Relaxed structures: TiMo8

One point defect at a time was put into TiMo8: Mo vacancy (next to 6 Mo and 2 Ti); Ti-on-Mo antisite (next to 6 Mo and 2 Ti); H interstitial. The perfect cell has 27 atoms. Its lattice was held, and the atoms relaxed.

TiMo8 (I4/mmm), relaxed in r2SCAN+rVV10:
{"group": "I4/mmm", "cell": {"a": 9.431, "c": 3.142}, "sites": [["Mo", "8h", 0.1687, 0.1687, 0.5], ["Mo", "8i", 0, 0.3325, 0], ["Ti", "2a", 0, 0, 0]]}

A neutral Mo vacancy (next to 6 Mo and 2 Ti) in TiMo8 (I4/mmm), 27-atom cell, relaxed in r2SCAN:
{"group": "Fmm2", "cell": {"a": 9.448, "b": 13.369, "c": 13.369}, "sites": [["Mo", "4a", 0, 0, 0.9995], ["Mo", "8c", 0, 0.1645, 0.5018], ["Mo", "8c", 0, 0.1668, 0.1666], ["Mo", "8c", 0, 0.173, 0.8347], ["Mo", "8d", 0.1647, 0, 0.5047], ["Mo", "8d", 0.1663, 0, 0.1635], ["Mo", "16e", 0.1668, 0.1665, 0.6674], ["Mo", "16e", 0.1679, 0.1655, 0.9998], ["Mo", "16e", 0.168, 0.1673, 0.3334], ["Ti", "4a", 0, 0, 0.3342], ["Ti", "8d", 0.1617, 0, 0.8281]]}

A neutral Mo vacancy (next to 6 Mo and 2 Ti) in TiMo8 (I4/mmm), 27-atom cell, relaxed in PBEsol:
{"group": "Fmm2", "cell": {"a": 9.385, "b": 13.271, "c": 13.271}, "sites": [["Mo", "4a", 0, 0, 0.9992], ["Mo", "8c", 0, 0.1646, 0.5018], ["Mo", "8c", 0, 0.1668, 0.1666], ["Mo", "8c", 0, 0.1724, 0.8346], ["Mo", "8d", 0.1647, 0, 0.5042], ["Mo", "8d", 0.1664, 0, 0.1638], ["Mo", "16e", 0.1668, 0.1666, 0.6673], ["Mo", "16e", 0.1678, 0.1656, 0.9999], ["Mo", "16e", 0.1679, 0.167, 0.3334], ["Ti", "4a", 0, 0, 0.3342], ["Ti", "8d", 0.1621, 0, 0.8285]]}

A neutral Mo vacancy (next to 6 Mo and 2 Ti) in TiMo8 (I4/mmm), 27-atom cell, relaxed in r2SCAN+rVV10:
{"group": "Fmm2", "cell": {"a": 9.426, "b": 13.337, "c": 13.337}, "sites": [["Mo", "4a", 0, 0, 0.9994], ["Mo", "8c", 0, 0.1646, 0.5018], ["Mo", "8c", 0, 0.1668, 0.1667], ["Mo", "8c", 0, 0.1728, 0.8347], ["Mo", "8d", 0.1646, 0, 0.5047], ["Mo", "8d", 0.1663, 0, 0.1636], ["Mo", "16e", 0.1667, 0.1663, 0.6674], ["Mo", "16e", 0.1679, 0.1655, 0.9998], ["Mo", "16e", 0.168, 0.1672, 0.3334], ["Ti", "4a", 0, 0, 0.3342], ["Ti", "8d", 0.1615, 0, 0.828]]}

A neutral Ti-on-Mo antisite (next to 6 Mo and 2 Ti) in TiMo8 (I4/mmm), 27-atom cell, relaxed in r2SCAN:
{"group": "Fmm2", "cell": {"a": 9.448, "b": 13.369, "c": 13.369}, "sites": [["Mo", "4a", 0, 0, 0.0022], ["Mo", "8c", 0, 0.1654, 0.5001], ["Mo", "8c", 0, 0.1661, 0.1673], ["Mo", "8c", 0, 0.1685, 0.8329], ["Mo", "8d", 0.1676, 0, 0.5008], ["Mo", "8d", 0.1677, 0, 0.1645], ["Mo", "16e", 0.1665, 0.1689, 0.3334], ["Mo", "16e", 0.1665, 0.1663, 0.9995], ["Mo", "16e", 0.1678, 0.1673, 0.6672], ["Ti", "4a", 0, 0, 0.3331], ["Ti", "4a", 0, 0, 0.6633], ["Ti", "8d", 0.1686, 0, 0.8351]]}

A neutral Ti-on-Mo antisite (next to 6 Mo and 2 Ti) in TiMo8 (I4/mmm), 27-atom cell, relaxed in PBEsol:
{"group": "Fmm2", "cell": {"a": 9.385, "b": 13.271, "c": 13.271}, "sites": [["Mo", "4a", 0, 0, 0.0019], ["Mo", "8c", 0, 0.1656, 0.5], ["Mo", "8c", 0, 0.1662, 0.1673], ["Mo", "8c", 0, 0.1681, 0.833], ["Mo", "8d", 0.1674, 0, 0.5008], ["Mo", "8d", 0.1675, 0, 0.1648], ["Mo", "16e", 0.1665, 0.1686, 0.3333], ["Mo", "16e", 0.1666, 0.1663, 0.9995], ["Mo", "16e", 0.1676, 0.1672, 0.6671], ["Ti", "4a", 0, 0, 0.3331], ["Ti", "4a", 0, 0, 0.6636], ["Ti", "8d", 0.1683, 0, 0.8349]]}

A neutral Ti-on-Mo antisite (next to 6 Mo and 2 Ti) in TiMo8 (I4/mmm), 27-atom cell, relaxed in r2SCAN+rVV10:
{"group": "Fmm2", "cell": {"a": 9.426, "b": 13.337, "c": 13.337}, "sites": [["Mo", "4a", 0, 0, 0.0021], ["Mo", "8c", 0, 0.1654, 0.5001], ["Mo", "8c", 0, 0.1661, 0.1673], ["Mo", "8c", 0, 0.1684, 0.8329], ["Mo", "8d", 0.1675, 0, 0.5008], ["Mo", "8d", 0.1677, 0, 0.1646], ["Mo", "16e", 0.1665, 0.1663, 0.9995], ["Mo", "16e", 0.1665, 0.1689, 0.3334], ["Mo", "16e", 0.1677, 0.1673, 0.6671], ["Ti", "4a", 0, 0, 0.3331], ["Ti", "4a", 0, 0, 0.6634], ["Ti", "8d", 0.1685, 0, 0.8351]]}

A neutral H interstitial in TiMo8 (I4/mmm), 27-atom cell, relaxed in r2SCAN:
{"group": "Imm2", "cell": {"a": 9.448, "b": 9.453, "c": 9.453}, "sites": [["H", "2a", 0, 0, 0.2514], ["Mo", "2b", 0, 0.5, 0.3346], ["Mo", "2b", 0, 0.5, 0.9996], ["Mo", "4c", 0.1668, 0, 0.8337], ["Mo", "4c", 0.168, 0, 0.5011], ["Mo", "4d", 0, 0.1675, 0.667], ["Mo", "4d", 0, 0.1695, 0.9972], ["Mo", "4d", 0, 0.1724, 0.3368], ["Mo", "8e", 0.1666, 0.3315, 0.4982], ["Mo", "8e", 0.1667, 0.3312, 0.8357], ["Mo", "8e", 0.1669, 0.3328, 0.1666], ["Ti", "2b", 0, 0.5, 0.667], ["Ti", "4c", 0.1727, 0, 0.1631]]}

A neutral H interstitial in TiMo8 (I4/mmm), 27-atom cell, relaxed in PBEsol:
{"group": "Imm2", "cell": {"a": 9.384, "b": 9.385, "c": 9.384}, "sites": [["H", "2a", 0, 0, 0.9173], ["Mo", "2b", 0, 0.5, 0.3322], ["Mo", "2b", 0, 0.5, 0.6668], ["Mo", "4c", 0.1673, 0, 0.4996], ["Mo", "4c", 0.1689, 0, 0.1689], ["Mo", "4c", 0.1723, 0, 0.8299], ["Mo", "4d", 0, 0.1668, 0.333], ["Mo", "4d", 0, 0.1679, 0.6657], ["Mo", "8e", 0.1671, 0.333, 0.5], ["Mo", "8e", 0.1681, 0.3334, 0.168], ["Mo", "8e", 0.1684, 0.3333, 0.8313], ["Ti", "2b", 0, 0.5, 0.9996], ["Ti", "4d", 0, 0.1732, 0.0036]]}

A neutral H interstitial in TiMo8 (I4/mmm), 27-atom cell, relaxed in r2SCAN+rVV10:
{"group": "Imm2", "cell": {"a": 9.426, "b": 9.431, "c": 9.431}, "sites": [["H", "2a", 0, 0, 0.2509], ["Mo", "2b", 0, 0.5, 0.3345], ["Mo", "2b", 0, 0.5, 0.9997], ["Mo", "4c", 0.1668, 0, 0.8337], ["Mo", "4c", 0.168, 0, 0.5011], ["Mo", "4d", 0, 0.1674, 0.667], ["Mo", "4d", 0, 0.1693, 0.9973], ["Mo", "4d", 0, 0.1724, 0.3368], ["Mo", "8e", 0.1666, 0.3316, 0.4983], ["Mo", "8e", 0.1667, 0.3313, 0.8356], ["Mo", "8e", 0.1669, 0.3328, 0.1667], ["Ti", "2b", 0, 0.5, 0.667], ["Ti", "4c", 0.1728, 0, 0.1631]]}
